Relaxed structures: CuAl3

Films of CuAl3 with (110) faces were cut to different thicknesses. Each has the bulk's composition, and bare surfaces. Indices refer to the conventional cell of the ordered crystal (P4/mmm). On the cubic axes of the simpler crystal in which Al and Cu aren't told apart, (110) is of the type {100}. The in-plane lattice was held at the bulk's, and all atoms relaxed.

The (110) surface of CuAl3 (P4/mmm), 3.9 Å film, relaxed in PBEsol (Quantum ESPRESSO):
8
Lattice="7.6069 0 0 0 3.9217 0 0 0 14.9641" pbc="T T F"
Al 1.719 0 6.426
Al 5.888 0 6.426
Al 3.803 1.961 6.463
Cu 0 1.961 6.674
Cu 0 0 8.29
Al 3.803 0 8.501
Al 1.719 1.961 8.538
Al 5.888 1.961 8.538

The (110) surface of CuAl3 (P4/mmm), 5.9 Å film, relaxed in PBEsol (Quantum ESPRESSO):
12
Lattice="7.6069 0 0 0 3.9217 0 0 0 16.9282" pbc="T T F"
Al 1.651 0 6.434
Al 5.956 0 6.434
Al 3.803 1.961 6.368
Cu 0 1.961 6.727
Cu 0 0 8.464
Al 3.803 0 8.464
Al 1.797 1.961 8.464
Al 5.81 1.961 8.464
Cu 0 1.961 10.201
Al 1.651 0 10.495
Al 5.956 0 10.495
Al 3.803 1.961 10.56

The (110) surface of CuAl3 (P4/mmm), 7.9 Å film, relaxed in PBEsol (Quantum ESPRESSO):
16
Lattice="7.6069 0 0 0 3.9217 0 0 0 18.8923" pbc="T T F"
Al 1.613 0 6.423
Al 5.994 0 6.423
Al 3.803 1.961 6.366
Cu 0 1.961 6.722
Al 3.803 0 8.376
Cu 0 0 8.538
Al 1.764 1.961 8.458
Al 5.843 1.961 8.458
Al 1.764 0 10.434
Al 5.843 0 10.434
Cu 0 1.961 10.354
Al 3.803 1.961 10.517
Cu 0 0 12.17
Al 3.803 0 12.526
Al 1.613 1.961 12.469
Al 5.994 1.961 12.469

The (110) surface of CuAl3 (P4/mmm), 9.8 Å film, relaxed in PBEsol (Quantum ESPRESSO):
20
Lattice="7.6069 0 0 0 3.9217 0 0 0 20.8564" pbc="T T F"
Al 1.615 0 6.419
Al 5.992 0 6.419
Al 3.803 1.961 6.387
Cu 0 1.961 6.68
Al 3.803 0 8.376
Al 1.742 1.961 8.449
Al 5.865 1.961 8.449
Cu 0 0 8.547
Al 1.747 0 10.428
Al 5.86 0 10.428
Cu 0 1.961 10.428
Al 3.803 1.961 10.428
Cu 0 0 12.31
Al 1.742 1.961 12.407
Al 5.865 1.961 12.407
Al 3.803 0 12.48
Cu 0 1.961 14.176
Al 1.615 0 14.437
Al 5.992 0 14.437
Al 3.803 1.961 14.47
